Tc3Ni (Pm-3m)

This crystal was built from Tc (Fm-3m) by replacing 25% of the Tc by Ni in an ordered pattern.

We optimised the atoms and lattice with plane-wave PBEsol in VASP, keeping the symmetry. For comparison we relaxed it with the machine-learned potential MACE-MPA-0.

Computing times, on virtual CPUs of a shared server
Method | k-points | One run
PBEsol (VASP) | 10×10×10 | 55 s on 1 CPU
r2SCAN (VASP) | 10×10×10 | 1.8 min on 1 CPU
MACE-MPA-0 | n/a | under 1 s on 1 CPU
One run is the wall time to compute the 4-atom cell from scratch, at fixed geometry with those k-points, plus any analysis of its bands, orbitals and charges, which differs between methods.

The properties listed below are for a state with no moment on Ni. The plasma energy is the unscreened one, from the bands' slopes on the Fermi surface, which was sampled on a fine grid of its own, and not on the k-mesh. It is not the plasmon's energy, which is shifted by transitions between bands. Among metals that have been measured, Drude fits to optical data mostly come within 10% of such values for simple and noble metals. They are up to about 40% lower for transition metals and their compounds, and lower still for strongly correlated ones. The product ρλ of resistivity and mean free path follows from the Fermi surface alone, which was sampled on a fine grid of its own, and not on the k-mesh. It assumes one mean free path λ for all electrons, and gives neither ρ nor λ by itself. The smaller it is, the less resistivity a thin film's or wire's surfaces add. As a guide to real films it is rough: among metals that have been measured, fits to resistivity against thickness match it for some, and are larger for most, at times tenfold.

Method | Formation energy (eV/atom) | Volume per atom (Å³) | Drude plasma energy (mean over directions), in eV | Resistivity times mean free path, ρλ (mean over directions), in 10⁻¹⁶ Ω m²
PBEsol | −0.006 | 13.03 | 7.65 | 5.26
MACE-MPA-0 | 0.009 | 13.51 | n/a | n/a

It has no band gap in PBEsol, and the states at the Fermi level are mainly Tc d.

At 0 K, PBEsol finds no imaginary vibration at the zone centre, though MACE-MPA-0 finds a vibration that is very soft or unstable. Its PBEsol energy of mixing from Tc and Ni in the Fm-3m structure is −59 meV/atom.

The crystal is cubic (Pm-3m). Its primitive cell in fractional coordinates:
a, b, c = 3.736, 3.736, 3.736 Å; α, β, γ = 90°, 90°, 90°
Ni 0 0 0
Tc 0 0.5 0.5
Tc 0.5 0 0.5
Tc 0.5 0.5 0